Relaxed structures: LiIO3

A uniaxial stress strained LiIO3 along [0001]. Positive strain is tensile. The atoms and the rest of the lattice relaxed, so that the only stress is the imposed one.

LiIO3 (P63), -1% uniaxial strain along [0001], relaxed in PBEsol (VASP):
{"group": "P6_3", "cell": {"a": 5.41, "c": 5.012}, "sites": [["I", "2b", "1/3", "2/3", 0.0104], ["Li", "2a", 0, 0, 0.0767], ["O", "6c", 0.0776, 0.7371, 0.8345]]}

LiIO3 (P63), -1% uniaxial strain along [0001], relaxed in LDA (GPAW):
{"group": "P6_3", "cell": {"a": 5.35, "c": 4.842}, "sites": [["I", "2b", "1/3", "2/3", 0.0232], ["Li", "2a", 0, 0, 0.0751], ["O", "6c", 0.0627, 0.7255, 0.8307]]}

LiIO3 (P63), +1% uniaxial strain along [0001], relaxed in PBEsol (VASP):
{"group": "P6_3", "cell": {"a": 5.399, "c": 5.113}, "sites": [["I", "2b", "1/3", "2/3", 0.0065], ["Li", "2a", 0, 0, 0.0771], ["O", "6c", 0.0766, 0.7374, 0.8356]]}

LiIO3 (P63), +1% uniaxial strain along [0001], relaxed in LDA (GPAW):
{"group": "P6_3", "cell": {"a": 5.333, "c": 4.94}, "sites": [["I", "2b", "1/3", "2/3", 0.0187], ["Li", "2a", 0, 0, 0.0755], ["O", "6c", 0.0609, 0.7252, 0.8321]]}

LiIO3 (P63), +2% uniaxial strain along [0001], relaxed in PBEsol (VASP):
{"group": "P6_3", "cell": {"a": 5.395, "c": 5.164}, "sites": [["I", "2b", "1/3", "2/3", 0.0046], ["Li", "2a", 0, 0, 0.0773], ["O", "6c", 0.0762, 0.7376, 0.8362]]}

LiIO3 (P63), +2% uniaxial strain along [0001], relaxed in LDA (GPAW):
{"group": "P6_3", "cell": {"a": 5.325, "c": 4.989}, "sites": [["I", "2b", "1/3", "2/3", 0.0163], ["Li", "2a", 0, 0, 0.0764], ["O", "6c", 0.0598, 0.7249, 0.8326]]}

LiIO3 (P63), +2% uniaxial strain along [0001], other dimensions held, relaxed in PBEsol (VASP):
{"group": "P6_3", "cell": {"a": 5.404, "c": 5.164}, "sites": [["I", "2b", "1/3", "2/3", 0.0044], ["Li", "2a", 0, 0, 0.0772], ["O", "6c", 0.0771, 0.7382, 0.8363]]}

LiIO3 (P63), +2% uniaxial strain along [0001], other dimensions held, relaxed in LDA (GPAW):
{"group": "P6_3", "cell": {"a": 5.341, "c": 4.989}, "sites": [["I", "2b", "1/3", "2/3", 0.016], ["Li", "2a", 0, 0, 0.0758], ["O", "6c", 0.0611, 0.7258, 0.8329]]}
